Magnetic moments of Na3LiV2O7 (C2221)

The starting structure is that of Na3LiP2O7 (C2221), with P replaced by V.

Method
VASP relaxed the atoms and the lattice in PBE+U, with PBE PAW potentials (Li_sv, O, Na_pv, V_pv), a 520 eV cutoff, Gaussian smearing of 0.05 eV, U = 3.25 eV on V d and 5×5×2 k-points along the computed cell's own vectors. r2SCAN was run once at that geometry, with no U, from the same starting spins. The spins are collinear and spin–orbit coupling is left out, so no moment has an orbital part. An atom's moment is the part within a sphere round it, so the atoms' moments needn't add up to the cell's.

Computing times, on virtual CPUs of a shared server
Method | k-points | Work | Runs | Total CPU time
PBE+U (VASP) | 5×5×2 | 1 cell of 26 atoms, relaxed | 4 | 2.4 h
r2SCAN (VASP) | 5×5×2 | 1 cell of 26 atoms, fixed geometry | 1 | 83 min
A total includes any relaxation, mostly from another method's geometry, and further runs for band edges, spin states, other properties or references, whose cells and meshes can differ.

The PBE+U formation energy is against the pure elements, each relaxed by the same method but with no U on V. It includes the fitted corrections of Wang et al. (2021) that the Materials Project uses: −0.687 eV for each O and −1.700 eV for each V. In a test on known compounds, such values lay typically 0.05 eV per atom from measured enthalpies, and over 0.18 in one case of ten. It doesn't show whether the crystal is stable against other compounds.

Results
Property | Method and value
Net spin moment of the 26-atom cell | PBE+U gives 0.00 μB, r2SCAN gives 0.00 μB
Formation energy | PBE+U gives −2.357 eV/atom
Volume | PBE+U gives 13.89 Å³ per atom

In PBE+U the state given has no atom with a moment of 0.1 μB or more, and a gap at the computed k-points. Its spins started with sizes of 3 μB on V. The crystal was first relaxed from a start with parallel spins, and two other patterns of signs were then tried at that geometry. Both ended with much the same moments as the first. An order that wasn't tried may lie lower. The relaxation kept the symmetry of the atoms and their starting spins. Any distortions of under 0.02 Å were then averaged out.

Structure
The crystal is orthorhombic (C2221). Its 26-atom cell in fractional coordinates:
a, b, c = 5.667, 5.667, 12.823 Å; α, β, γ = 90°, 90°, 118.69°
Li 0.5514 0.4486 0.75
Li 0.4486 0.5514 0.25
O 0.5589 0.6612 0.6239
O 0.6612 0.5589 0.3761
O 0.4411 0.3388 0.1239
O 0.3388 0.4411 0.8761
O 0.8641 0.2064 0.5444
O 0.2064 0.8641 0.4556
O 0.1359 0.7936 0.0444
O 0.7936 0.1359 0.9556
O 0.4517 0.0758 0.6952
O 0.0758 0.4517 0.3048
O 0.5483 0.9242 0.1952
O 0.9242 0.5483 0.8048
O 0.9373 0.0627 0.75
O 0.0627 0.9373 0.25
Na 0.3246 0.3246 0.5
Na 0.6754 0.6754 0
Na 0.0514 0.6846 0.6232
Na 0.6846 0.0514 0.3768
Na 0.9486 0.3154 0.1232
Na 0.3154 0.9486 0.8768
V 0.6927 0.0015 0.6476
V 0.0015 0.6927 0.3524
V 0.3073 0.9985 0.1476
V 0.9985 0.3073 0.8524

Spin moments in μB, in the same order of atoms:
PBE+U: 0.00 0.00 0.00 0.00 0.00 0.00 0.00 0.00 0.00 0.00 0.00 0.00 0.00 0.00 0.00 0.00 0.00 0.00 0.00 0.00 0.00 0.00 0.00 0.00 0.00 0.00
r2SCAN: 0.00 0.00 0.00 0.00 0.00 0.00 0.00 0.00 0.00 0.00 0.00 0.00 0.00 0.00 0.00 0.00 0.00 0.00 0.00 0.00 0.00 0.00 0.00 0.00 0.00 0.00